Relaxed structures: ZnSiN2

One point defect at a time was put into ZnSiN2: N vacancy (next to 3 Si and 1 Zn); Zn vacancy; Si interstitial. The perfect cell has 36 atoms. Its lattice was held, and the atoms relaxed.

A neutral N vacancy (next to 3 Si and 1 Zn) in ZnSiN2 (P3m1), 36-atom cell, spin-polarized, relaxed in PBE (VASP):
{"group": "R3m", "cell": {"a": 9.218, "c": 15.813}, "sites": [["N", "3a", 0, 0, 0.0868], ["N", "3a", 0, 0, 0.4237], ["N", "9b", 0.1098, 0.2195, 0.9391], ["N", "9b", 0.1098, 0.5549, 0.2791], ["N", "9b", 0.1105, 0.2211, 0.2764], ["N", "18c", 0.0063, 0.3336, 0.0889], ["Si", "9b", 0.1065, 0.5532, 0.3849], ["Si", "9b", 0.1106, 0.2213, 0.3814], ["Si", "9b", 0.111, 0.222, 0.0451], ["Zn", "3a", 0, 0, 0.2222], ["Zn", "3a", 0, 0, 0.5597], ["Zn", "3a", 0, 0, 0.8814], ["Zn", "18c", 0.0023, 0.3334, 0.2233]]}

A neutral Zn vacancy in ZnSiN2 (P3m1), 36-atom cell, spin-polarized, relaxed in PBE (VASP):
{"group": "R3m", "cell": {"a": 9.218, "c": 15.813}, "sites": [["N", "3a", 0, 0, 0.0874], ["N", "3a", 0, 0, 0.4167], ["N", "3a", 0, 0, 0.7582], ["N", "9b", 0.1076, 0.5538, 0.6073], ["N", "9b", 0.1087, 0.2173, 0.6105], ["N", "9b", 0.1109, 0.5554, 0.9416], ["N", "18c", 0.002, 0.3348, 0.0892], ["Si", "9b", 0.1084, 0.2169, 0.3815], ["Si", "9b", 0.1093, 0.5546, 0.714], ["Si", "9b", 0.1103, 0.2206, 0.7152], ["Zn", "3a", 0, 0, 0.223], ["Zn", "3a", 0, 0, 0.8913], ["Zn", "18c", 0.0086, 0.3417, 0.2236]]}

A neutral Si interstitial in ZnSiN2 (P3m1), 36-atom cell, relaxed in PBE (VASP):
37
Lattice="4.6089 2.661 -5.2712 4.6089 -2.661 5.2712 0 -5.3219 -5.2712" pbc="T T T"
Si 4.602 -2.629 -7.79
N 4.51 -2.63 -6.127
Zn 1.69 -4.363 -5.455
Zn 4.54 -4.475 -5.444
Zn 7.663 -4.489 -5.353
Zn 6.089 -1.763 -5.353
Zn 2.967 -1.884 -5.223
N 3.174 0.059 -4.818
Zn 5.517 1.411 -4.85
N 7.737 -4.603 -3.312
N 4.445 -4.529 -3.291
N 6.027 -1.641 -3.312
N 1.505 -4.434 -3.226
N 3.115 -1.978 -3.141
N 4.814 1.005 -3.07
Si 3.078 0.003 -2.992
Si 1.534 -2.62 -2.703
Si 3.015 -5.355 -2.594
Si 6.05 -5.205 -2.582
Si 7.064 -3.018 -2.572
Si 4.663 -2.802 -2.582
Si 6.169 -0.021 -2.519
N 3.014 -0.034 -1.186
N 1.072 -2.692 -1.025
Si 8.541 -2.165 -1.029
N 2.982 -5.374 -0.919
N 6.058 -5.32 -0.894
N 4.567 -2.738 -0.894
N 6.122 -0.101 -0.856
Zn 3.211 -1.677 -0.184
Zn 4.511 -4.492 -0.038
Zn 5.997 -1.81 0.048
N 4.908 -4.262 1.881
N 3.058 -1.802 2.045
N 5.99 -1.635 2.13
Si 4.643 -2.683 2.568
N 4.35 -3.048 4.247
